Crystal record: TaMoAuAl5 (Pmm2)

This crystal was modelled from NbMoAgAl5 (Pmm2; itself made from NbMoAl6 by substitution) by replacing Ag by Au, then replacing Nb by Ta.

How was it computed?
The geometry is from r2SCAN (our DFT code, 500 eV cutoff) under symmetry constraints. Values from the hybrid HSE06 (our DFT code) and PBEsol (our DFT code) follow a separate relaxation.

Computing times, on virtual CPUs of a shared AMD EPYC server
Method | k-points | One run
r2SCAN (our DFT code) | 9×10×4 | 67 s on 1 CPU
PBEsol (our DFT code) | 9×10×4 | 59 s on 1 CPU
r2SCAN-L (VASP) | 9×10×4 | not given
HSE06 (our DFT code) | 7×8×3 | 79 s on 2 CPUs
One run is the wall time to compute the 8-atom cell from scratch, at fixed geometry with those k-points, plus any analysis of its bands, orbitals and charges, which differs between methods.

HSE06 tends to make a metal's bands too wide and its moments too large, so a GGA is often nearer to measurement. The density of states is a broadened average over interpolated bands, and can be 20% or more from the value at the Fermi level itself.

Where are the atoms?
The crystal is orthorhombic (Pmm2). Its primitive cell in fractional coordinates:
a, b, c = 3.81, 3.724, 8.755 Å; α, β, γ = 90°, 90°, 90°
Al 0.5 0.5 0.0131
Al 0 0 0.4877
Al 0 0.5 0.2462
Al 0.5 0 0.7552
Al 0 0.5 0.7536
Ta 0.5 0.5 0.5112
Mo 0 0 0.9856
Au 0.5 0 0.2474

What is known of its stability?
At 0 K, PBEsol finds no imaginary vibration at the zone centre.

What does the calculation predict?
Property | Method and value
Formation energy (eV/atom) | r2SCAN gives −0.343, HSE06 gives −0.362, PBEsol gives −0.319
Volume per atom (Å³) | r2SCAN gives 15.52, HSE06 gives 15.52, PBEsol gives 15.41
Bulk modulus (GPa) | r2SCAN gives 154, HSE06 gives 153, PBEsol gives 152
Density of states at E_F (states/eV per atom) | r2SCAN gives 0.28, HSE06 gives 0.23, PBEsol gives 0.31
Shear modulus (GPa) | r2SCAN gives 96, HSE06 gives 95, PBEsol gives 92
Debye temperature from elasticity (K) | r2SCAN gives 455, HSE06 gives 453, PBEsol gives 446

It has no band gap in r2SCAN, and the states at the Fermi level are mainly Ta d, Mo d and Al p. It has none in HSE06 either.